Relaxed structures: BiSbSeTe2

In a sheet of BiSbSeTe2, every Bi atom was replaced by Sc, As or In. Each began in the structure of BiSbSeTe2, and the atoms and the in-plane lattice relaxed within its symmetry.

A sheet of ScSbSeTe2, relaxed in PBE (VASP):
10
Lattice="0 -7.2021 0 4.1051 0 0 0 0 20.1776" pbc="T T F"
Te 2.053 -6.148 6.425
Se 0 -2.248 6.934
Sb 0 -4.765 8.024
Sc 2.053 -1.209 8.329
Se 0 -7.181 10.039
Te 2.053 -3.592 10.112
Sc 2.053 -6.073 11.709
Sb 0 -2.411 12.219
Te 0 -4.988 13.493
Te 2.053 -0.997 13.767

A sheet of AsSbSeTe2, unstable to distortion according to a learned potential, relaxed in PBE (VASP):
10
Lattice="0 -7.1405 0 4.109 0 0 0 0 19.9758" pbc="T T F"
Te 2.054 -6.188 6.338
Se 0 -2.243 6.797
Sb 0 -4.81 8.046
As 2.054 -1.172 8.154
Se 0 -7.135 9.945
Te 2.054 -3.602 10.008
As 2.054 -5.963 11.804
Sb 0 -2.26 11.884
Te 0 -4.883 13.411
Te 2.054 -1.015 13.65

A sheet of InSbSeTe2, relaxed in PBE (VASP):
10
Lattice="0 -7.4117 0 4.2059 0 0 0 0 20.2448" pbc="T T F"
Se 0 -2.954 6.318
Te 2.103 -6.506 6.755
In 2.103 -1.827 7.509
Sb 0 -5.096 8.403
Te 2.103 -3.312 9.986
Se 0 -6.991 10.482
In 2.103 -6.125 12.147
Sb 0 -2.22 12.183
Te 0 -4.685 13.682
Te 2.103 -1.05 13.923

A sheet of InSbSeTe2, held on the lattice of BiSbSeTe2, relaxed in PBE (VASP):
10
Lattice="0 -7.423 0 4.2843 0 0 0 0 20.4543" pbc="T T F"
Se 0 -2.917 6.429
Te 2.142 -6.498 6.869
In 2.142 -1.82 7.601
Sb 0 -5.099 8.494
Te 2.142 -3.331 10.069
Se 0 -7.003 10.551
In 2.142 -6.141 12.207
Sb 0 -2.237 12.232
Te 0 -4.705 13.728
Te 2.142 -1.074 13.952
